Relaxed structures: Sc2Se3

In Sc2Se3, one Se atom in 24 (site 1 of 2) was replaced by Si or Te. All runs used one cell of 40 atoms, in which the atoms and the lattice relaxed.

Si substituting for Se (site 1 of 2) in Sc2Se3 (Fddd), 1 in 24, spin-polarized, relaxed in r2SCAN (VASP):
40
Lattice="-7.7338 0 0 0 10.9269 0.023 0 5.439 -11.5274" pbc="T T T"
Sc -5.802 8.173 -11.491
Sc -1.934 13.634 -11.485
Sc -3.867 5.439 -9.607
Se -3.83 8.136 -9.64
Se -0.042 8.198 -9.639
Sc -0.007 10.897 -9.601
Se -7.696 13.599 -9.633
Se -3.897 13.666 -9.613
Sc -1.942 8.174 -7.663
Sc -5.811 13.62 -7.689
Se -5.764 5.39 -7.642
Se -1.979 5.468 -7.631
Se -5.859 10.929 -7.642
Se -1.892 10.875 -7.637
Se -7.662 2.719 -5.764
Si -3.762 2.719 -5.764
Sc -0.001 5.459 -5.786
Se -3.838 8.183 -5.752
Se -0.039 8.183 -5.752
Sc -3.888 10.881 -5.799
Sc -3.888 5.485 -5.706
Sc -0.001 10.907 -5.719
Se -5.859 5.437 -3.862
Se -1.892 5.491 -3.867
Se -1.979 10.898 -3.874
Se -5.764 10.976 -3.863
Sc -5.811 2.746 -3.815
Sc -1.942 8.192 -3.841
Se -3.897 2.7 -1.892
Se -7.696 2.767 -1.872
Sc -0.007 5.469 -1.903
Se -3.83 8.23 -1.864
Se -0.042 8.168 -1.865
Sc -3.867 10.927 -1.898
Se -5.762 0 0
Se -1.972 0 0
Sc -1.934 2.731 -0.019
Se -5.836 5.463 0.012
Se -1.908 5.463 0.012
Sc -5.802 8.192 -0.014

Si substituting for Se (site 1 of 2) in Sc2Se3 (Fddd), 1 in 24, spin-polarized, relaxed in PBEsol (Quantum ESPRESSO):
40
Lattice="-7.5898 0 0 0 10.7434 0.0162 0 5.3545 -11.3346" pbc="T T T"
Sc -5.694 8.044 -11.323
Sc -1.896 13.412 -11.309
Sc -3.797 5.356 -9.453
Se -3.783 8.032 -9.459
Se -0.015 8.045 -9.455
Sc -0.006 10.723 -9.445
Se -7.572 13.404 -9.444
Se -3.795 13.42 -9.427
Sc -5.693 13.403 -7.552
Se -5.687 5.334 -7.544
Se -1.921 5.353 -7.53
Sc -1.908 8.044 -7.541
Se -5.722 10.731 -7.538
Se -1.887 10.729 -7.532
Se -7.575 2.677 -5.667
Si -3.637 2.677 -5.667
Sc -0.002 5.372 -5.675
Se -3.809 8.049 -5.659
Se -0.006 8.049 -5.659
Sc -3.818 10.694 -5.681
Sc -3.818 5.404 -5.637
Sc -0.002 10.726 -5.643
Sc -5.693 2.695 -3.766
Se -5.722 5.367 -3.781
Se -1.887 5.369 -3.786
Sc -1.908 8.054 -3.778
Se -1.921 10.745 -3.788
Se -5.687 10.764 -3.775
Se -7.572 2.694 -1.875
Se -3.795 2.678 -1.891
Sc -0.006 5.375 -1.874
Se -3.783 8.066 -1.859
Se -0.015 8.053 -1.864
Sc -3.797 10.742 -1.865
Se -5.696 0 0
Se -1.896 0 0
Sc -1.896 2.686 -0.009
Se -5.69 5.372 0.008
Se -1.909 5.372 0.008
Sc -5.694 8.054 0.004

Te substituting for Se (site 1 of 2) in Sc2Se3 (Fddd), 1 in 24, relaxed in r2SCAN (VASP):
40
Lattice="-7.7374 0 0 0 10.9918 -0.0036 0 5.4997 -11.5694" pbc="T T T"
Sc -1.948 13.743 -11.55
Sc -5.808 8.247 -11.536
Sc -3.873 5.504 -9.655
Se -3.835 8.205 -9.678
Se -0.043 8.289 -9.689
Sc -0.009 10.991 -9.657
Se -7.712 13.696 -9.698
Se -3.917 13.793 -9.699
Se -5.772 5.458 -7.676
Se -1.973 5.568 -7.678
Sc -1.918 8.246 -7.715
Se -1.89 10.93 -7.675
Se -5.855 11.038 -7.68
Sc -5.832 13.744 -7.744
Se -7.675 2.75 -5.785
Te -3.69 2.75 -5.785
Sc 0 5.505 -5.814
Sc -3.886 5.59 -5.755
Se -3.834 8.246 -5.787
Se -0.031 8.246 -5.787
Sc -3.886 10.902 -5.818
Sc 0 10.986 -5.759
Se -5.855 5.454 -3.893
Se -1.89 5.561 -3.898
Sc -1.918 8.246 -3.858
Se -1.973 10.924 -3.895
Se -5.772 11.034 -3.897
Sc -5.832 2.748 -3.829
Se -3.917 2.698 -1.874
Se -7.712 2.796 -1.875
Sc -0.009 5.501 -1.916
Se -0.043 8.202 -1.884
Se -3.835 8.287 -1.895
Sc -3.873 10.987 -1.918
Se -5.773 0 0
Se -1.975 0 0
Sc -1.948 2.749 -0.023
Se -5.846 5.496 -0.002
Se -1.91 5.496 -0.002
Sc -5.808 8.244 -0.037

Te substituting for Se (site 1 of 2) in Sc2Se3 (Fddd), 1 in 24, relaxed in PBEsol (Quantum ESPRESSO):
40
Lattice="-7.6104 0 0 0 10.8182 -0.0043 0 5.4137 -11.3806" pbc="T T T"
Sc -5.713 8.119 -11.364
Sc -1.915 13.526 -11.375
Sc -3.809 5.419 -9.5
Se -3.793 8.099 -9.499
Se -0.019 8.137 -9.509
Sc -0.009 10.818 -9.501
Se -7.604 13.502 -9.517
Se -3.828 13.555 -9.516
Se -5.701 5.393 -7.574
Se -1.921 5.457 -7.575
Sc -1.891 8.117 -7.588
Se -5.738 10.843 -7.576
Se -1.883 10.782 -7.571
Sc -5.732 13.527 -7.611
Se -7.584 2.707 -5.69
Te -3.583 2.707 -5.69
Sc -0.001 5.42 -5.707
Sc -3.825 5.502 -5.676
Se -3.808 8.116 -5.692
Se 0 8.116 -5.692
Sc -3.825 10.73 -5.708
Sc -0.001 10.812 -5.678
Sc -5.732 2.705 -3.774
Se -5.738 5.388 -3.809
Se -1.883 5.45 -3.813
Sc -1.891 8.115 -3.797
Se -5.701 10.839 -3.811
Se -1.921 10.775 -3.81
Se -7.604 2.73 -1.868
Se -3.828 2.677 -1.869
Sc -0.009 5.414 -1.884
Se -3.793 8.133 -1.886
Se -0.019 8.095 -1.876
Sc -3.809 10.813 -1.885
Se -5.712 0 0
Se -1.908 0 0
Sc -1.915 2.706 -0.01
Se -5.717 5.409 -0.002
Se -1.913 5.409 -0.002
Sc -5.713 8.113 -0.021
